Crystal record: LiCo5O8 (Pmna)

The starting structure is that of LiGa5O8 (Pmna), with Ga replaced by Co.

VASP relaxed the atoms and the lattice in PBE+U, with PBE PAW potentials (Li_sv, O, Co), a 520 eV cutoff, Gaussian smearing of 0.05 eV, U = 3.32 eV on Co d and 4×4×3 k-points along the computed cell's own vectors. r2SCAN was run once at that geometry, with no U, from the same starting spins. The spins are collinear and spin–orbit coupling is left out, so no moment has an orbital part. An atom's moment is the part within a sphere round it, so the atoms' moments needn't add up to the cell's. In a test, such moments on V to Ni lay typically 0.2 to 0.4 μB from measured ordered moments. In a test, a search of spin orders like the one below ended with antiparallel spins for three in four known antiferromagnets, and with parallel ones for seven in eight ferromagnets.

Computing times, on virtual CPUs of a shared Intel Xeon server
Method | k-points | Work | Runs | Total CPU time
PBE+U (VASP) | 4×4×3 | 1 cell of 28 atoms, relaxed | 24 | 39 h
r2SCAN (VASP) | 4×4×3 | 1 cell of 28 atoms, fixed geometry | 1 | 2.1 h
A total includes any relaxation, mostly from another method's geometry, and further runs for band edges, spin states, other properties or references, whose cells and meshes can differ.

The PBE+U formation energy is against the pure elements, each relaxed by the same method but with no U on Co. It includes the fitted corrections of Wang et al. (2021) that the Materials Project uses: −0.687 eV for each O and −1.638 eV for each Co. In a test on known compounds, such values lay typically 0.05 eV per atom from measured enthalpies, and over 0.18 in one case of ten. It doesn't show whether the crystal is stable against other compounds.

The crystal is orthorhombic (Pmna). Its 28-atom cell in extended XYZ format, in Å:
28
Lattice="5.6828 0 0 0 5.7138 0 0 0 8.1226" pbc="T T T"
Li 2.841 2.857 0
Li 0 2.857 4.061
O 0 5.61 5.991
O 4.178 1.34 0.125
O 2.841 2.693 2.068
O 1.337 4.373 4.187
O 2.841 3.02 6.055
O 4.346 1.34 3.936
O 0 0.104 2.131
O 1.504 4.373 7.997
O 1.337 1.34 3.936
O 2.841 5.61 6.193
O 4.178 4.373 7.997
O 0 2.693 1.993
O 1.504 1.34 0.125
O 0 3.02 6.129
O 4.346 4.373 4.187
O 2.841 0.104 1.93
Co 0 4.223 0.963
Co 0 0 4.061
Co 4.262 1.411 2.031
Co 1.421 4.303 6.092
Co 0 1.49 7.16
Co 2.841 4.223 3.099
Co 4.262 4.303 6.092
Co 1.421 1.411 2.031
Co 2.841 0 0
Co 2.841 1.49 5.024

Spin moments in μB, in the same order of atoms:
PBE+U: 0.00 0.00 −0.06 −0.17 −0.18 −0.17 0.18 0.17 0.06 0.17 0.17 0.06 0.17 0.18 −0.17 −0.18 −0.17 −0.06 2.93 0.00 0.00 0.00 −2.93 −2.93 0.00 0.00 0.00 2.93
r2SCAN: 0.00 0.00 −0.06 −0.19 −0.16 −0.19 0.20 0.17 0.07 0.17 0.17 0.07 0.17 0.20 −0.19 −0.16 −0.19 −0.06 2.82 −0.04 0.02 0.02 −2.80 −2.80 0.02 0.02 −0.04 2.82

Property | Method and value
Net spin moment of the 28-atom cell | PBE+U gives 0.00 μB, r2SCAN gives 0.01 μB
Formation energy | PBE+U gives −1.408 eV/atom
Volume | PBE+U gives 9.42 Å³ per atom

In PBE+U the state given has antiparallel spins that cancel, and a gap at the computed k-points. Its spins started with sizes of 0.6 μB on some of the Co. The crystal was first relaxed from a start with parallel spins, and two other patterns of signs were then tried at that geometry. The lower lay 46 meV per atom of Co below the first state, so it was relaxed in its turn and is the one given. The first had antiparallel spins that don't cancel, with a net moment of 13.38 μB for this cell. An order that wasn't tried may lie lower. The relaxation kept the symmetry of the atoms and their starting spins. Any distortions of under 0.02 Å were then averaged out.